TiHfCP (P4/mmm)

TiHfCP was modelled from TiHfCN (P4/mmm; itself made from HfTiN2 by substitution) by replacing N by P.

The geometry is from PBEsol (420 eV cutoff) under symmetry constraints. Values from the machine-learned potential SevenNet-0 follow a separate relaxation.

Computing times, on virtual CPUs of a shared Intel Xeon (Granite Rapids) server
Method | k-points | One run
PBEsol | 13×13×9 | 31 s on 1 CPU
r2SCAN | 13×13×9 | 57 s on 1 CPU
SevenNet-0 | n/a | under 1 s on 1 CPU
One run is the wall time to compute the 4-atom cell from scratch, at fixed geometry with those k-points, plus any analysis of its bands, orbitals and charges, which differs between methods.

A machine-learned potential finds that this structure, once disturbed, distorts and gains at least 47 meV per atom. The formation energy's elemental references include diamond-cubic C and orthorhombic P. The plasma energy is the unscreened one, from the bands' slopes on the Fermi surface, which was sampled on a fine grid of its own, and not on the k-mesh. It is not the plasmon's energy, which is shifted by transitions between bands. Among metals that have been measured, Drude fits to optical data mostly come within 10% of such values for simple and noble metals. They are up to about 40% lower for transition metals and their compounds, and lower still for strongly correlated ones. The mean over directions is a root mean square. Spin-orbit coupling can matter with Hf: in tests on metals with 5d elements, it lowered the plasma energy by 5% typically and 17% at most. The product ρλ of resistivity and mean free path follows from the Fermi surface alone, which was sampled on a fine grid of its own, and not on the k-mesh. It assumes one mean free path λ for all electrons, and gives neither ρ nor λ by itself. The smaller it is, the less resistivity a thin film's or wire's surfaces add. As a guide to real films it is rough: among metals that have been measured, fits to resistivity against thickness match it for some, and are larger for most, at times tenfold. The mean over directions is a harmonic one. Spin-orbit coupling can matter with Hf: in tests on W and Pt, it raised ρλ by 10 to 25%.

Method | Formation energy (eV/atom) | Volume per atom (Å³) | Drude plasma energy (mean over directions), in eV | Resistivity times mean free path, ρλ (mean over directions), in 10⁻¹⁶ Ω m²
PBEsol | −0.711 | 13.96 | 5.18 | 11.7
SevenNet-0 | −0.770 | 14.63 | n/a | n/a

It has no band gap in PBEsol, and the states at the Fermi level are mainly Ti d and Hf d.

At 0 K, PBEsol finds it unstable, with imaginary vibration at the zone centre (down to 62i cm⁻¹).

data_TiHfCP
_symmetry_space_group_name_H-M 'P4/mmm'
_symmetry_Int_Tables_number 123
_cell_length_a 3.454
_cell_length_b 3.454
_cell_length_c 4.68
_cell_angle_alpha 90
_cell_angle_beta 90
_cell_angle_gamma 90
loop_
_atom_site_label
_atom_site_fract_x
_atom_site_fract_y
_atom_site_fract_z
C1 0 0 0.5
P1 0.5 0.5 0
Ti1 0.5 0.5 0.5
Hf1 0 0 0